Relaxed structures: Sr2NbTiO6

One point defect at a time was put into Sr2NbTiO6: O vacancy (next to 1 Nb and 1 Ti); O vacancy (next to 2 Nb); O vacancy (next to 2 Ti). The perfect cell has 30 atoms. Its lattice was held, and the atoms relaxed.

A neutral O vacancy (next to 1 Nb and 1 Ti) in Sr2NbTiO6 (P4/mmm), 30-atom cell, relaxed in r2SCAN (VASP):
29
Lattice="5.6202 3.9895 0 0 3.9895 -5.6202 -5.6202 3.9895 5.6202" pbc="T T T"
O 1.45 6.099 -4.244
Sr -0.008 4.017 -2.798
Ti -2.803 5.983 -2.804
Ti 2.816 5.985 -2.803
Sr 0.004 7.977 -2.811
O 2.886 7.979 -2.734
O 4.184 5.85 -1.395
O 1.41 5.985 -1.408
O -1.395 6.119 -1.436
O 1.452 9.97 -1.34
O -0.086 3.989 -0.086
Nb -0.001 1.992 -0.009
Sr 2.809 3.992 0.004
Nb -0.009 5.987 -0.001
Sr -2.788 8.008 -0.017
Sr 2.822 7.952 -0.008
Nb 0.043 9.974 0.043
O -5.532 7.97 0.077
O 0.077 7.988 0.088
O -1.408 1.994 1.41
O 1.376 5.869 1.45
O -1.477 5.981 1.366
O -1.34 9.977 1.452
O -2.902 4.008 2.729
O -2.891 7.961 2.719
Ti -2.842 5.984 2.778
Sr -0.017 7.949 2.832
O -4.254 5.987 4.143
O -1.416 5.984 4.204

A neutral O vacancy (next to 2 Nb) in Sr2NbTiO6 (P4/mmm), 30-atom cell, relaxed in r2SCAN (VASP):
{"group": "C2/m", "cell": {"a": 11.262, "b": 7.948, "c": 8.893, "beta": 108.24}, "sites": [["Nb", "2d", 0, 0.5, 0.5], ["Nb", "4i", 0.1584, 0, 0.1592], ["O", "2b", 0, 0.5, 0], ["O", "4h", 0, 0.2487, 0.5], ["O", "4i", 0.0719, 0, 0.3218], ["O", "4i", 0.0793, 0.5, 0.3289], ["O", "4i", 0.1711, 0.5, 0.6647], ["O", "4i", 0.1719, 0, 0.6583], ["O", "4i", 0.2427, 0, 0.993], ["O", "8j", 0.1612, 0.2495, 0.1612], ["Sr", "4f", 0.25, 0.25, 0.5], ["Sr", "8j", 0.0857, 0.254, 0.8312], ["Ti", "2c", 0, 0, 0.5], ["Ti", "4i", 0.1651, 0.5, 0.1674]]}

A neutral O vacancy (next to 2 Ti) in Sr2NbTiO6 (P4/mmm), 30-atom cell, relaxed in r2SCAN (VASP):
{"group": "C2/m", "cell": {"a": 11.262, "b": 7.948, "c": 8.893, "beta": 108.24}, "sites": [["Nb", "2a", 0, 0, 0], ["Nb", "4i", 0.1662, 0.5, 0.667], ["O", "2d", 0, 0.5, 0.5], ["O", "4g", 0, 0.2516, 0], ["O", "4i", 0.0749, 0, 0.8223], ["O", "4i", 0.0793, 0.5, 0.8312], ["O", "4i", 0.1691, 0.5, 0.1639], ["O", "4i", 0.1706, 0, 0.1593], ["O", "4i", 0.2431, 0, 0.4964], ["O", "8j", 0.163, 0.2475, 0.6629], ["Sr", "4e", 0.25, 0.25, 0], ["Sr", "8j", 0.0834, 0.2523, 0.3312], ["Ti", "2b", 0, 0.5, 0], ["Ti", "4i", 0.1704, 0, 0.6704]]}
